Computed properties of W6CoNi3Al6 (P-6)

This crystal was derived from Ti3Co2Al3 (P-62m) by replacing Ti by W, then replacing 75% of the Co by Ni in an ordered pattern.

How was it computed?
Structure relaxed by r2SCAN in our DFT code. Also run on that structure: the hybrid HSE06 (our DFT code). Relaxed separately: the machine-learned potential SevenNet-0.

Computing times, on virtual CPUs of a shared AMD EPYC server
Method | k-points | One run
r2SCAN (our DFT code) | 6×5×5 | 1.8 min on 1 CPU
r2SCAN (VASP) | 6×5×5 | not given
r2SCAN (our DFT code, second run) | 6×5×5 | 79 s on 1 CPU
HSE06 (our DFT code) | 6×5×5 | 2.3 min on 8 CPUs
SevenNet-0 | n/a | under 1 s on 1 CPU
One run is the wall time to compute the 16-atom cell from scratch, at fixed geometry with those k-points, plus any analysis of its bands, orbitals and charges, which differs between methods.

A machine-learned potential finds that this structure, once disturbed, distorts and gains at least 56 meV per atom. The properties listed below are for a state with no moment on Co or Ni. HSE06 tends to make a metal's bands too wide and its moments too large, so a GGA is often nearer to measurement. The density of states is a broadened average over interpolated bands, and can be 20% or more from the value at the Fermi level itself.

Where are the atoms?
Hexagonal, P-6 (No. 174), with a = 6.961 Å, c = 5.487 Å
Al 3k (0.0042, 0.2504, 1/2), 3j (0.0035, 0.2523, 0)
W 6l (0.6175, 0.0049, 0.247)
Ni 1d (1/3, 2/3, 1/2), 1c (1/3, 2/3, 0), 1f (2/3, 1/3, 1/2)
Co 1e (2/3, 1/3, 0)

What is known of its stability?
At 0 K, SevenNet-0 finds it unstable, with imaginary vibration at the zone centre (down to 80i cm⁻¹). In r2SCAN it is unstable against its elements.

What does the calculation predict?
Property | Method and value
Formation energy (eV/atom) | r2SCAN gives 0.079, SevenNet-0 gives −0.110
Volume per atom (Å³) | r2SCAN gives 14.39, SevenNet-0 gives 14.50
Density of states within 0.4 eV of E_F (states/eV per atom) | r2SCAN gives 0.77, HSE06 gives 0.62

It has no band gap in r2SCAN. It has none in HSE06 either. The force field EAM disagrees on the volume per atom, giving 15.86 Å³.